Relaxed structures: ZrBi

One point defect at a time was put into ZrBi: Bi-on-Zr antisite; Bi vacancy; Zr interstitial. The perfect cell has 32 atoms. Its lattice was held, and the atoms relaxed.

ZrBi (P213), relaxed in LDA (CP2K):
{"group": "P2_13", "cell": {"a": 5.717}, "sites": [["Bi", "4a", 0.0932, 0.5932, 0.9068], ["Zr", "4a", 0.1067, 0.1067, 0.1067]]}

A neutral Bi-on-Zr antisite in ZrBi (P213), 32-atom cell, relaxed in r2SCAN (our DFT code) (doubtful: the result may have an error that comes from the set-up or the analysis):
{"group": "R3", "cell": {"a": 16.439, "c": 10.067}, "sites": [["Bi", "3a", 0, 0, 0.0861], ["Bi", "3a", 0, 0, 0.4154], ["Bi", "9b", 0.0522, 0.354, 0.1992], ["Bi", "9b", 0.0563, 0.8501, 0.2044], ["Bi", "9b", 0.1398, 0.1222, 0.851], ["Bi", "9b", 0.1447, 0.6962, 0.1966], ["Bi", "9b", 0.1681, 0.3367, 0.7419], ["Zr", "9b", 0.0105, 0.1328, 0.6325], ["Zr", "9b", 0.0146, 0.6328, 0.6322], ["Zr", "9b", 0.0363, 0.2162, 0.9634], ["Zr", "9b", 0.1668, 0.3352, 0.4437], ["Zr", "9b", 0.178, 0.4657, 0.9677]]}

A neutral Bi-on-Zr antisite in ZrBi (P213), 32-atom cell, relaxed in PBEsol (our DFT code) (doubtful: the result may have an error that comes from the set-up or the analysis):
{"group": "R3", "cell": {"a": 16.265, "c": 9.96}, "sites": [["Bi", "3a", 0, 0, 0.0895], ["Bi", "3a", 0, 0, 0.4147], ["Bi", "9b", 0.052, 0.3537, 0.1992], ["Bi", "9b", 0.056, 0.8495, 0.2039], ["Bi", "9b", 0.1397, 0.1221, 0.8517], ["Bi", "9b", 0.1453, 0.6966, 0.1967], ["Bi", "9b", 0.1679, 0.3363, 0.7414], ["Zr", "9b", 0.0108, 0.1328, 0.6327], ["Zr", "9b", 0.0148, 0.633, 0.6321], ["Zr", "9b", 0.0359, 0.2157, 0.9636], ["Zr", "9b", 0.1666, 0.3349, 0.4433], ["Zr", "9b", 0.1783, 0.4658, 0.9672]]}

A neutral Bi vacancy in ZrBi (P213), 32-atom cell, relaxed in r2SCAN (our DFT code) (doubtful: the result may have an error that comes from the set-up or the analysis):
{"group": "R3", "cell": {"a": 16.439, "c": 10.067}, "sites": [["Bi", "9b", 0.0014, 0.5017, 0.4057], ["Bi", "9b", 0.0505, 0.8609, 0.2077], ["Bi", "9b", 0.053, 0.3557, 0.1981], ["Bi", "9b", 0.1371, 0.1151, 0.8658], ["Bi", "9b", 0.1513, 0.6994, 0.1922], ["Zr", "3a", 0, 0, 0.0992], ["Zr", "9b", 0.0006, 0.5002, 0.1057], ["Zr", "9b", 0.0117, 0.6321, 0.6318], ["Zr", "9b", 0.0137, 0.1283, 0.6329], ["Zr", "9b", 0.0365, 0.2152, 0.9649], ["Zr", "9b", 0.1769, 0.4597, 0.96]]}

A neutral Bi vacancy in ZrBi (P213), 32-atom cell, relaxed in PBEsol (our DFT code) (doubtful: the result may have an error that comes from the set-up or the analysis):
{"group": "R3", "cell": {"a": 16.265, "c": 9.96}, "sites": [["Bi", "9b", 0.0011, 0.5011, 0.4058], ["Bi", "9b", 0.0501, 0.8586, 0.2059], ["Bi", "9b", 0.0528, 0.355, 0.1986], ["Bi", "9b", 0.1362, 0.1146, 0.8654], ["Bi", "9b", 0.1502, 0.6993, 0.1933], ["Zr", "3a", 0, 0, 0.102], ["Zr", "9b", 0.0003, 0.5001, 0.106], ["Zr", "9b", 0.0124, 0.6322, 0.632], ["Zr", "9b", 0.0139, 0.1285, 0.6305], ["Zr", "9b", 0.0364, 0.215, 0.9649], ["Zr", "9b", 0.1782, 0.4621, 0.9616]]}

A neutral Zr interstitial in ZrBi (P213), 32-atom cell, relaxed in r2SCAN (our DFT code):
{"group": "R3", "cell": {"a": 16.439, "c": 10.067}, "sites": [["Bi", "3a", 0, 0, 0.4101], ["Bi", "9b", 0.0507, 0.3503, 0.1922], ["Bi", "9b", 0.0525, 0.8568, 0.1912], ["Bi", "9b", 0.1489, 0.6992, 0.1955], ["Bi", "9b", 0.1651, 0.3338, 0.7386], ["Bi", "9b", 0.1742, 0.1471, 0.8579], ["Zr", "3a", 0, 0, 0.1212], ["Zr", "3a", 0, 0, 0.8496], ["Zr", "9b", 0.0007, 0.6273, 0.6335], ["Zr", "9b", 0.0113, 0.1341, 0.6328], ["Zr", "9b", 0.0147, 0.5019, 0.0969], ["Zr", "9b", 0.0355, 0.2088, 0.954], ["Zr", "9b", 0.1803, 0.4639, 0.9633]]}

A neutral Zr interstitial in ZrBi (P213), 32-atom cell, relaxed in PBEsol (our DFT code):
{"group": "R3", "cell": {"a": 16.265, "c": 9.96}, "sites": [["Bi", "3a", 0, 0, 0.4084], ["Bi", "9b", 0.0505, 0.35, 0.1925], ["Bi", "9b", 0.0524, 0.8565, 0.1906], ["Bi", "9b", 0.15, 0.7001, 0.1959], ["Bi", "9b", 0.1651, 0.3338, 0.7383], ["Bi", "9b", 0.1746, 0.1483, 0.8586], ["Zr", "3a", 0, 0, 0.1171], ["Zr", "3a", 0, 0, 0.8486], ["Zr", "9b", 0.0004, 0.6276, 0.6345], ["Zr", "9b", 0.012, 0.1339, 0.6333], ["Zr", "9b", 0.0154, 0.5024, 0.0981], ["Zr", "9b", 0.0346, 0.2085, 0.9539], ["Zr", "9b", 0.1805, 0.4641, 0.9625]]}

A neutral Zr interstitial in ZrBi (P213), 32-atom cell, relaxed in LDA (CP2K):
{"group": "R3", "cell": {"a": 16.171, "c": 9.903}, "sites": [["Bi", "3a", 0, 0, 0.4081], ["Bi", "9b", 0.0509, 0.3504, 0.1925], ["Bi", "9b", 0.0526, 0.857, 0.1904], ["Bi", "9b", 0.1495, 0.6998, 0.1958], ["Bi", "9b", 0.1648, 0.3334, 0.7394], ["Bi", "9b", 0.1748, 0.1477, 0.8594], ["Zr", "3a", 0, 0, 0.1156], ["Zr", "3a", 0, 0, 0.847], ["Zr", "9b", 0.0004, 0.6276, 0.6344], ["Zr", "9b", 0.0123, 0.134, 0.6328], ["Zr", "9b", 0.0157, 0.5024, 0.0976], ["Zr", "9b", 0.0346, 0.2089, 0.9542], ["Zr", "9b", 0.1807, 0.4643, 0.9629]]}
